Relaxed structures: YVO4

In YVO4, one V atom in 4 was replaced by Cd, Sb or Pt. All runs used one cell of 24 atoms, in which the atoms and the lattice relaxed.

Cd substituting for V in YVO4 (I41/a), 1 in 4, spin-polarized, relaxed in r2SCAN (VASP):
24
Lattice="2.5937 2.6066 -5.6406 -2.5937 -2.6066 -5.6406 -5.1215 5.147 0" pbc="T T T"
O -1.402 1.875 -10.399
O -3.888 3.389 -10.332
V -2.577 -0.017 -8.455
Y 0.016 2.59 -8.424
O -1.857 1.282 -7.547
O -3.488 3.546 -7.374
O -4.57 1.161 -6.64
O -5.706 3.953 -6.64
O 0.879 1.305 -6.539
O -0.847 3.875 -6.539
Y -2.625 -2.495 -5.596
Y -2.529 2.462 -5.596
V -4.985 5.162 -5.646
V -0.103 5.166 -5.646
O -1.159 0.699 -4.759
O -3.794 4.332 -4.691
O -3.533 1.627 -3.838
O -6.743 3.487 -3.838
O 1.281 1.867 -3.748
O -1.248 3.313 -3.748
Cd -5.138 2.557 -2.854
Y -2.544 5.164 -2.888
O -0.704 1.292 -1.906
O -4.194 4.175 -1.733

Cd substituting for V in YVO4 (I41/a), 1 in 4, spin-polarized, relaxed in PBEsol (VASP):
24
Lattice="2.5637 2.6026 -5.6089 -2.5637 -2.6026 -5.6089 -5.0395 5.1166 0" pbc="T T T"
O -1.382 1.849 -10.356
O -3.816 3.353 -10.249
V -2.542 -0.022 -8.409
Y 0.022 2.58 -8.399
Cd -2.498 5.139 -8.397
O -1.824 1.289 -7.515
O -3.527 3.613 -7.264
O -4.423 1.15 -6.604
O -5.7 3.923 -6.604
O 0.879 1.317 -6.514
O -0.835 3.844 -6.514
Y -2.564 -2.517 -5.587
Y -2.519 2.473 -5.587
V -4.897 5.129 -5.637
V -0.098 5.148 -5.637
O -1.137 0.709 -4.747
O -3.743 4.322 -4.64
O -3.501 1.607 -3.841
O -6.622 3.466 -3.841
O 1.285 1.871 -3.738
O -1.241 3.29 -3.738
Y -2.498 5.139 -2.848
O -0.696 1.269 -1.906
O -4.032 4.061 -1.655

Sb substituting for V in YVO4 (I41/a), 1 in 4, relaxed in r2SCAN (VASP):
24
Lattice="2.5444 2.5448 -5.5801 -2.5444 -2.5448 -5.5801 -5.0921 5.0931 0" pbc="T T T"
O -1.291 1.793 -10.282
O -3.782 3.358 -10.211
Y -5.091 2.547 -8.368
Y -0.001 2.546 -8.368
Sb -2.547 5.092 -8.368
O -1.775 1.265 -7.475
O -3.354 3.685 -7.413
O 0.799 1.218 -6.507
O -4.324 1.278 -6.477
O -5.858 3.816 -6.477
O -0.8 3.873 -6.507
V -5.092 0.028 -5.58
Y -2.522 2.52 -5.582
V -5.091 5.067 -5.58
O -1.256 0.754 -4.702
O -3.857 4.281 -4.631
O -3.676 1.735 -3.727
O 1.258 1.781 -3.706
O -1.26 3.311 -3.706
O -6.507 3.36 -3.727
V -0.001 2.546 -2.798
O -0.771 1.282 -1.895
O -4.284 3.955 -1.833
Y -0.024 0.026 -0.002

Sb substituting for V in YVO4 (I41/a), 1 in 4, relaxed in PBEsol (VASP):
24
Lattice="2.5331 2.533 -5.5421 -2.5331 -2.533 -5.5421 -5.0717 5.0715 0" pbc="T T T"
O -1.285 1.781 -10.209
O -3.764 3.359 -10.128
Y -0.001 2.534 -8.307
O -1.761 1.264 -7.419
O -3.353 3.661 -7.348
O 0.804 1.21 -6.47
O -0.806 3.859 -6.47
O -4.297 1.279 -6.44
O -5.844 3.795 -6.44
V -5.071 0.035 -5.542
Y -2.507 2.51 -5.544
Y 2.504 2.559 -5.544
V -5.07 5.04 -5.542
O -1.251 0.755 -4.667
O -3.844 4.248 -4.586
O -3.647 1.715 -3.714
O 1.254 1.766 -3.686
O -1.257 3.303 -3.686
O -6.494 3.36 -3.714
Sb -5.07 2.537 -2.774
V -0.001 2.534 -2.778
Y -2.537 5.07 -2.771
O -0.775 1.272 -1.877
O -4.255 3.946 -1.806

Pt substituting for V in YVO4 (I41/a), 1 in 4, spin-polarized, relaxed in r2SCAN (VASP):
24
Lattice="2.5449 2.3813 -5.516 -2.5449 -2.3813 -5.516 -5.4208 5.0907 0" pbc="T T T"
V -2.66 2.539 -10.94
O -1.351 1.746 -10.173
O -3.8 3.573 -9.986
O -4.494 5.82 -9.091
Y -0.083 2.463 -8.229
Y -5.338 2.627 -8.209
O -1.883 1.26 -7.406
O -3.516 3.771 -7.372
O 0.725 1.191 -6.355
O -4.505 1.384 -6.401
O -0.891 3.735 -6.355
O -6.171 3.871 -6.401
Y -2.688 2.545 -5.558
V -0.051 0.007 -5.424
O -1.36 0.799 -4.657
O -4.331 4.063 -4.47
O 1.177 1.569 -3.724
O -1.342 3.358 -3.724
O -3.637 1.816 -3.575
Pt -5.338 2.627 -3.172
V -0.083 2.463 -2.889
O -0.828 1.286 -1.89
O -4.615 3.865 -1.856
Y -0.022 0 -0.042

Pt substituting for V in YVO4 (I41/a), 1 in 4, spin-polarized, relaxed in PBEsol (VASP):
24
Lattice="2.5262 2.3529 -5.4647 -2.5262 -2.3529 -5.4647 -5.4305 5.0829 0" pbc="T T T"
V -2.67 2.515 -10.814
O -1.348 1.715 -10.07
O -3.808 3.592 -9.885
O -4.51 5.812 -8.997
Y -0.095 2.447 -8.153
Y -5.336 2.636 -8.126
O -1.889 1.255 -7.344
O -3.524 3.756 -7.294
O 0.719 1.192 -6.306
O -4.507 1.383 -6.339
O -0.908 3.703 -6.306
O -6.165 3.889 -6.339
Y -2.708 2.542 -5.51
V -0.045 0.027 -5.349
O -1.367 0.827 -4.605
O -4.338 4.033 -4.42
O 1.17 1.52 -3.712
O -1.359 3.374 -3.712
O -3.636 1.813 -3.532
Pt -5.336 2.636 -3.156
V -0.095 2.447 -2.898
O -0.827 1.287 -1.879
O -4.622 3.868 -1.83
Y -0.007 -0.001 -0.045
